Relaxed structures: MgZnSSe

One point defect at a time was put into MgZnSSe: Se-on-S antisite (site 3 of 3); Mg interstitial. The perfect cell has 48 atoms. Its lattice was held, and the atoms relaxed.

A neutral Se-on-S antisite (site 3 of 3) in MgZnSSe (P3m1), 48-atom cell, relaxed in PBEsol (VASP):
{"group": "P3m1", "cell": {"a": 7.934, "c": 19.783}, "sites": [["Mg", "1a", 0, 0, 0.0106], ["Mg", "1a", 0, 0, 0.6478], ["Mg", "1b", "1/3", "2/3", 0.8282], ["Mg", "3d", 0.001, 0.5005, 0.0084], ["Mg", "3d", 0.3322, 0.1661, 0.8287], ["Mg", "3d", 0.5001, 0.0001, 0.6484], ["S", "1a", 0, 0, 0.5243], ["S", "1b", "1/3", "2/3", 0.3713], ["S", "3d", 0.0002, 0.5001, 0.2187], ["S", "3d", 0.0006, 0.5003, 0.5249], ["S", "3d", 0.3351, 0.1675, 0.3725], ["Se", "1a", 0, 0, 0.2182], ["Se", "1a", 0, 0, 0.8811], ["Se", "1b", "1/3", "2/3", 0.0603], ["Se", "1b", "1/3", "2/3", 0.6994], ["Se", "3d", 0.0002, 0.5001, 0.8795], ["Se", "3d", 0.3329, 0.1664, 0.6996], ["Se", "3d", 0.3357, 0.1678, 0.0593], ["Zn", "1a", 0, 0, 0.3407], ["Zn", "1b", "1/3", "2/3", 0.1834], ["Zn", "1b", "1/3", "2/3", 0.489], ["Zn", "3d", 0.3346, 0.1673, 0.4898], ["Zn", "3d", 0.3436, 0.1718, 0.1823], ["Zn", "3d", 0.5002, 0.0005, 0.3366]]}

A neutral Mg interstitial in MgZnSSe (P3m1), 48-atom cell, spin-polarized, relaxed in PBEsol (VASP):
49
Lattice="-3.9669 -6.8708 0 7.9338 0 0 0 0 19.7826" pbc="T T T"
Mg -2.001 -5.715 0.194
Mg 2.03 -5.7 0.192
Mg 3.968 -2.343 0.192
Se 0.013 -4.484 1.14
Se 1.906 -1.204 1.14
Se 6.044 -1.199 1.076
Se 3.987 -4.592 1.298
Zn -0.005 -6.868 2.367
Zn 0.066 -4.649 3.733
Zn 2.076 -1.168 3.733
Mg 6.002 -1.175 3.733
Zn 4.01 -4.605 3.779
S -1.985 -5.725 4.44
S 0.136 -2.369 4.369
S 2.078 -5.672 4.468
S 3.968 -2.399 4.468
Zn 0.07 -2.331 6.701
Zn -1.953 -5.743 6.764
Zn 2.046 -5.73 6.779
Zn 4.002 -2.342 6.779
S 0.042 -4.606 7.412
S 2.027 -1.169 7.412
S 6.01 -1.18 7.381
S 4.019 -4.611 7.471
Zn 0.044 -4.599 9.732
Zn 2.022 -1.174 9.732
Zn 6.009 -1.179 9.71
Zn 4.015 -4.609 9.775
S -1.931 -5.756 10.411
S 2.024 -5.76 10.4
S 0.045 -2.316 10.423
S 4.017 -2.308 10.4
Mg 2.029 -5.754 12.821
Mg -1.943 -5.749 12.829
Mg 4.014 -2.316 12.821
Mg 0.039 -2.313 12.858
Se 0.045 -4.619 13.83
Se 4.007 -4.604 13.847
Se 2.039 -1.165 13.83
Se 5.98 -1.162 13.84
Mg 0.037 -4.662 16.356
Mg 4.005 -4.602 16.382
Mg 2.072 -1.136 16.356
Mg 5.933 -1.135 16.371
Se 0.039 -2.313 17.168
Se -1.954 -5.743 17.431
Se 2.028 -5.736 17.43
Se 3.998 -2.324 17.43
Mg 0.019 -2.301 19.654
